Relaxed structures: BaAuZnIn

One point defect at a time was put into BaAuZnIn: In vacancy; Zn-on-Au antisite; N interstitial. The perfect cell has 32 atoms. Its lattice was held, and the atoms relaxed.

BaAuZnIn (R3m), relaxed in PBEsol:
{"group": "R3m", "cell": {"a": 4.566, "c": 17.863}, "sites": [["Au", "3a", 0, 0, 0.8], ["Ba", "3a", 0, 0, 0.9996], ["In", "3a", 0, 0, 0.1991], ["Zn", "3a", 0, 0, 0.4671]]}

BaAuZnIn (R3m), relaxed in r2SCAN+D3(BJ)-ATM:
{"group": "R3m", "cell": {"a": 4.584, "c": 18.098}, "sites": [["Au", "3a", 0, 0, 0.7994], ["Ba", "3a", 0, 0, 0.9992], ["In", "3a", 0, 0, 0.1983], ["Zn", "3a", 0, 0, 0.4689]]}

A neutral In vacancy in BaAuZnIn (R3m), 32-atom cell, relaxed in r2SCAN:
{"group": "R3m", "cell": {"a": 9.206, "c": 36.427}, "sites": [["Au", "3a", 0, 0, 0.1015], ["Au", "3a", 0, 0, 0.5997], ["Au", "9b", 0.0014, 0.5007, 0.6007], ["Au", "9b", 0.167, 0.3339, 0.4349], ["Ba", "3a", 0, 0, 0.5007], ["Ba", "3a", 0, 0, 0.9941], ["Ba", "9b", 0.0004, 0.5002, 0.5021], ["Ba", "9b", 0.1668, 0.3336, 0.3332], ["In", "3a", 0, 0, 0.4016], ["In", "9b", 0.1676, 0.3352, 0.2345], ["In", "9b", 0.1678, 0.3356, 0.7349], ["Zn", "3a", 0, 0, 0.2594], ["Zn", "3a", 0, 0, 0.768], ["Zn", "9b", 0.0003, 0.5002, 0.7663], ["Zn", "9b", 0.1719, 0.3437, 0.5971]]}

A neutral In vacancy in BaAuZnIn (R3m), 32-atom cell, relaxed in PBEsol:
{"group": "R3m", "cell": {"a": 9.132, "c": 35.727}, "sites": [["Au", "3a", 0, 0, 0.1015], ["Au", "3a", 0, 0, 0.5994], ["Au", "9b", 0.0011, 0.5006, 0.6005], ["Au", "9b", 0.1669, 0.3339, 0.4347], ["Ba", "3a", 0, 0, 0.5006], ["Ba", "3a", 0, 0, 0.9939], ["Ba", "9b", 0.0027, 0.5014, 0.5019], ["Ba", "9b", 0.1671, 0.3342, 0.3331], ["In", "3a", 0, 0, 0.4012], ["In", "9b", 0.1671, 0.3341, 0.2339], ["In", "9b", 0.1685, 0.337, 0.7342], ["Zn", "3a", 0, 0, 0.2624], ["Zn", "3a", 0, 0, 0.7669], ["Zn", "9b", 0.0005, 0.5002, 0.768], ["Zn", "9b", 0.1717, 0.3434, 0.5971]]}

A neutral Zn-on-Au antisite in BaAuZnIn (R3m), 32-atom cell, relaxed in r2SCAN:
{"group": "R3m", "cell": {"a": 9.206, "c": 36.427}, "sites": [["Au", "3a", 0, 0, 0.0998], ["Au", "9b", 0.0009, 0.5005, 0.5999], ["Au", "9b", 0.1668, 0.3336, 0.4333], ["Ba", "3a", 0, 0, 0.5], ["Ba", "3a", 0, 0, 0.9996], ["Ba", "9b", 0.0041, 0.5021, 0.0006], ["Ba", "9b", 0.1669, 0.3338, 0.8341], ["In", "3a", 0, 0, 0.4016], ["In", "3a", 0, 0, 0.9011], ["In", "9b", 0.1669, 0.3338, 0.7345], ["In", "9b", 0.1687, 0.3373, 0.234], ["Zn", "3a", 0, 0, 0.2617], ["Zn", "3a", 0, 0, 0.6013], ["Zn", "3a", 0, 0, 0.765], ["Zn", "9b", 0.0003, 0.5002, 0.766], ["Zn", "9b", 0.0058, 0.5029, 0.2665]]}

A neutral Zn-on-Au antisite in BaAuZnIn (R3m), 32-atom cell, relaxed in PBEsol:
{"group": "R3m", "cell": {"a": 9.132, "c": 35.727}, "sites": [["Au", "3a", 0, 0, 0.0996], ["Au", "9b", 0.0009, 0.5004, 0.5998], ["Au", "9b", 0.1668, 0.3336, 0.4333], ["Ba", "3a", 0, 0, 0.4997], ["Ba", "3a", 0, 0, 0.9996], ["Ba", "9b", 0.005, 0.5025, 0.0005], ["Ba", "9b", 0.167, 0.3339, 0.8339], ["In", "3a", 0, 0, 0.401], ["In", "3a", 0, 0, 0.9005], ["In", "9b", 0.1667, 0.3334, 0.7338], ["In", "9b", 0.1689, 0.3377, 0.2334], ["Zn", "3a", 0, 0, 0.2623], ["Zn", "3a", 0, 0, 0.6016], ["Zn", "3a", 0, 0, 0.766], ["Zn", "9b", 0.0004, 0.5002, 0.7668], ["Zn", "9b", 0.0056, 0.5028, 0.2674]]}

A neutral N interstitial in BaAuZnIn (R3m), 32-atom cell, relaxed in r2SCAN:
{"group": "R3m", "cell": {"a": 9.206, "c": 36.427}, "sites": [["Au", "3a", 0, 0, 0.0956], ["Au", "3a", 0, 0, 0.5985], ["Au", "9b", 0.0013, 0.5007, 0.0957], ["Au", "9b", 0.167, 0.3339, 0.9311], ["Ba", "3a", 0, 0, 0.4962], ["Ba", "3a", 0, 0, 0.9954], ["Ba", "9b", 0.0003, 0.5001, 0.9979], ["Ba", "9b", 0.0089, 0.5044, 0.4994], ["In", "3a", 0, 0, 0.3974], ["In", "3a", 0, 0, 0.8977], ["In", "9b", 0.0057, 0.5028, 0.4006], ["In", "9b", 0.1689, 0.3378, 0.2321], ["N", "3a", 0, 0, 0.8363], ["Zn", "3a", 0, 0, 0.2617], ["Zn", "3a", 0, 0, 0.7777], ["Zn", "9b", 0.0007, 0.5003, 0.7615], ["Zn", "9b", 0.1669, 0.3338, 0.5972]]}

A neutral N interstitial in BaAuZnIn (R3m), 32-atom cell, relaxed in PBEsol:
{"group": "R3m", "cell": {"a": 9.132, "c": 35.727}, "sites": [["Au", "3a", 0, 0, 0.0959], ["Au", "3a", 0, 0, 0.5984], ["Au", "9b", 0.0014, 0.5007, 0.0956], ["Au", "9b", 0.167, 0.3341, 0.9311], ["Ba", "3a", 0, 0, 0.4959], ["Ba", "3a", 0, 0, 0.9953], ["Ba", "9b", 0.0085, 0.5042, 0.499], ["Ba", "9b", 0.1667, 0.3334, 0.3312], ["In", "3a", 0, 0, 0.3968], ["In", "3a", 0, 0, 0.8977], ["In", "9b", 0.0047, 0.5023, 0.3998], ["In", "9b", 0.1687, 0.3374, 0.2316], ["N", "3a", 0, 0, 0.8358], ["Zn", "3a", 0, 0, 0.2635], ["Zn", "3a", 0, 0, 0.777], ["Zn", "9b", 0.0007, 0.5004, 0.7626], ["Zn", "9b", 0.1668, 0.3335, 0.598]]}

A neutral N interstitial in BaAuZnIn (R3m), 32-atom cell, relaxed in r2SCAN+D3(BJ)-ATM:
{"group": "R3m", "cell": {"a": 9.168, "c": 36.196}, "sites": [["Au", "3a", 0, 0, 0.096], ["Au", "3a", 0, 0, 0.5986], ["Au", "9b", 0.0012, 0.5006, 0.0958], ["Au", "9b", 0.167, 0.334, 0.9313], ["Ba", "3a", 0, 0, 0.4963], ["Ba", "3a", 0, 0, 0.9956], ["Ba", "9b", 0.0002, 0.5001, 0.9979], ["Ba", "9b", 0.0077, 0.5039, 0.4993], ["In", "3a", 0, 0, 0.3972], ["In", "3a", 0, 0, 0.8977], ["In", "9b", 0.0054, 0.5027, 0.4003], ["In", "9b", 0.1689, 0.3377, 0.2319], ["N", "3a", 0, 0, 0.8362], ["Zn", "3a", 0, 0, 0.2618], ["Zn", "3a", 0, 0, 0.7777], ["Zn", "9b", 0.0006, 0.5003, 0.7616], ["Zn", "9b", 0.1669, 0.3338, 0.5972]]}
